Relaxed structures: PtPdSi

In PtPdSi, one Pd atom in 8 was replaced by Fe, Cu or Ag. All runs used one cell of 24 atoms, in which the atoms and the lattice relaxed.

Fe substituting for Pd in PtPdSi (F-43m), 1 in 8, relaxed in PBE (VASP):
{"group": "F-43m", "cell": {"a": 11.401}, "sites": [["Fe", "4a", 0, 0, 0], ["Pd", "4b", 0, 0, 0.5], ["Pd", "24g", 0.0013, 0.25, 0.75], ["Pt", "4c", 0.25, 0.25, 0.25], ["Pt", "4d", 0.25, 0.25, 0.75], ["Pt", "24f", 0, 0, 0.2499], ["Si", "16e", 0.1194, 0.1194, 0.8806], ["Si", "16e", 0.1253, 0.1253, 0.3747]]}

Cu substituting for Pd in PtPdSi (F-43m), 1 in 8, relaxed in PBE (VASP):
{"group": "F-43m", "cell": {"a": 11.446}, "sites": [["Cu", "4b", 0, 0, 0.5], ["Pd", "4a", 0, 0, 0], ["Pd", "24g", 0.0002, 0.25, 0.25], ["Pt", "4c", 0.25, 0.25, 0.25], ["Pt", "4d", 0.25, 0.25, 0.75], ["Pt", "24f", 0, 0, 0.2528], ["Si", "16e", 0.1248, 0.1248, 0.1248], ["Si", "16e", 0.1249, 0.1249, 0.6249]]}

Ag substituting for Pd in PtPdSi (F-43m), 1 in 8, relaxed in PBE (VASP):
{"group": "F-43m", "cell": {"a": 11.499}, "sites": [["Ag", "4b", 0, 0, 0.5], ["Pd", "4a", 0, 0, 0], ["Pd", "24g", 0.0009, 0.25, 0.25], ["Pt", "4c", 0.25, 0.25, 0.25], ["Pt", "4d", 0.25, 0.25, 0.75], ["Pt", "24f", 0, 0, 0.2502], ["Si", "16e", 0.1248, 0.1248, 0.1248], ["Si", "16e", 0.1279, 0.1279, 0.6279]]}
